Relaxed structures: SnGeSeTe

In SnGeSeTe, every Ge atom was replaced by Cd, Hg or Pb. Each began in the structure of SnGeSeTe, and the atoms and the lattice relaxed within its symmetry.

SnGeSeTe (Pmn21), relaxed in rev-vdW-DF2 (VASP):
{"group": "Pmn2_1", "cell": {"a": 4.155, "b": 11.388, "c": 4.71}, "sites": [["Ge", "2a", 0, 0.1215, 0.3625], ["Se", "2a", 0, 0.9032, 0.5152], ["Sn", "2a", 0, 0.6554, 0.0936], ["Te", "2a", 0, 0.391, 0.0287]]}

SnPbSeTe (P4/nmm), relaxed in rev-vdW-DF2 (VASP):
{"group": "P4/nmm", "origin": 2, "cell": {"a": 4.436, "c": 12.525}, "sites": [["Pb", "2c", 0.25, 0.25, 0.8798], ["Se", "2c", 0.25, 0.25, 0.1276], ["Sn", "2c", 0.25, 0.25, 0.3655], ["Te", "2c", 0.25, 0.25, 0.6229]]}

SnCdSeTe (Pmn21), held on the lattice of SnGeSeTe, relaxed in rev-vdW-DF2 (VASP):
{"group": "Pmn2_1", "cell": {"a": 4.153, "b": 11.426, "c": 4.712}, "sites": [["Cd", "2a", 0, 0.1149, 0.1485], ["Se", "2a", 0, 0.887, 0.2826], ["Sn", "2a", 0, 0.6388, 0.265], ["Te", "2a", 0, 0.3603, 0.3039]]}
